Relaxed structures: VSnSe4

A uniaxial stress strained a sheet of VSnSe4 along a shortest lattice vector. Positive strain is tensile. The atoms and the rest of the lattice relaxed, so that the only stress is the imposed one.

A sheet of VSnSe4, -2% uniaxial strain along a shortest lattice vector, spin-polarized, relaxed in PBEsol (GPAW):
6
Lattice="3.3948 0 0 0 6.6171 0 0 0 16.0699" pbc="T T F"
Se 0 1.895 6.463
Se 1.697 5.588 6.529
V 0 0 8.035
Sn 1.697 3.309 8.035
Se 1.697 1.029 9.541
Se 0 4.722 9.607

A sheet of VSnSe4, -1% uniaxial strain along a shortest lattice vector, spin-polarized, relaxed in PBEsol (GPAW):
6
Lattice="3.4294 0 0 0 6.5938 0 0 0 16.0699" pbc="T T F"
Se 0 1.902 6.468
Se 1.715 5.574 6.532
V 0 0 8.035
Sn 1.715 3.297 8.035
Se 1.715 1.02 9.538
Se 0 4.691 9.602

A sheet of VSnSe4, +1% uniaxial strain along a shortest lattice vector, spin-polarized, relaxed in PBEsol (GPAW):
6
Lattice="3.4987 0 0 0 6.5661 0 0 0 16.0699" pbc="T T F"
Se 0 1.918 6.48
Se 1.749 5.554 6.542
V 0 0 8.035
Sn 1.749 3.283 8.035
Se 1.749 1.012 9.528
Se 0 4.648 9.59

A sheet of VSnSe4, +2% uniaxial strain along a shortest lattice vector, spin-polarized, relaxed in PBEsol (GPAW):
6
Lattice="3.5333 0 0 0 6.5536 0 0 0 16.0699" pbc="T T F"
Se 0 1.92 6.485
Se 1.767 5.548 6.547
V 0 0 8.035
Sn 1.767 3.277 8.035
Se 1.767 1.006 9.523
Se 0 4.634 9.585

A sheet of VSnSe4, +2% uniaxial strain along a shortest lattice vector, other dimensions held, spin-polarized, relaxed in PBEsol (GPAW):
6
Lattice="3.5333 0 0 0 6.5731 0 0 0 16.0699" pbc="T T F"
Se 0 1.924 6.488
Se 1.767 5.564 6.549
V 0 0 8.035
Sn 1.767 3.287 8.035
Se 1.767 1.009 9.521
Se 0 4.649 9.582
